Computed properties of YNiGe (P63/mmc)

This crystal was built from YNiSi (P63/mmc) by replacing Si by Ge.

The geometry is from PBEsol (our DFT code, 420 eV cutoff) under symmetry constraints. Values from the hybrid HSE06 (our DFT code) and the machine-learned potential PET-OMat-S follow a separate relaxation.

Computing times, on virtual CPUs of a shared AMD EPYC server
Method | k-points | One run
PBEsol (our DFT code) | 11×11×5 | 27 s on 1 CPU
r2SCAN (our DFT code) | 11×11×5 | 17 s on 1 CPU
MS-B86bl (VASP) | 11×11×5 | not given
HSE06 (our DFT code) | 9×9×4 | 53 s on 4 CPUs
PET-OMat-S | n/a | under 1 s on 1 CPU
One run is the wall time to compute the 6-atom cell from scratch, at fixed geometry with those k-points, plus any analysis of its bands, orbitals and charges, which differs between methods.

A machine-learned potential finds that this structure, once disturbed, distorts and gains at least 42 meV per atom. The properties listed below are for a state with no moment on Ni. HSE06 tends to make a metal's bands too wide and its moments too large, so a GGA is often nearer to measurement. The density of states is a broadened average over interpolated bands, and can be 20% or more from the value at the Fermi level itself.

The crystal is hexagonal (P63/mmc). Its primitive cell in extended XYZ format, in Å:
6
Lattice="4.1505 0 0 -2.0753 3.5945 0 0 0 7.1077" pbc="T T T"
Ge 0 2.396 5.331
Ge 2.075 1.198 1.777
Ni 0 2.396 1.777
Ni 2.075 1.198 5.331
Y 0 0 0
Y 0 0 3.554

Property | Method and value
Formation energy (eV/atom) | PBEsol gives −0.810, HSE06 gives −0.821, PET-OMat-S gives −0.773
Volume per atom (Å³) | PBEsol gives 17.67, HSE06 gives 18.06, PET-OMat-S gives 18.30
Bulk modulus (GPa) | PBEsol gives 107, PET-OMat-S gives 96
Density of states at E_F (states/eV per atom) | PBEsol gives 0.74, HSE06 gives 0.62
Shear modulus (GPa) | PBEsol gives 53, PET-OMat-S gives 44

It has no band gap in PBEsol, and the states at the Fermi level are mainly Ni d and Y d. It has none in HSE06 either. r2SCAN in our DFT code disagrees on the density of states at E_F, giving 0.93 states/eV per atom.

A sample of this composition has been made, with a cell that fits Pnma (Höting et al., 2014).

At 0 K, PBEsol finds no imaginary vibration at the zone centre, though PET-OMat-S finds it unstable, with imaginary vibration at the zone centre (down to 31i cm⁻¹).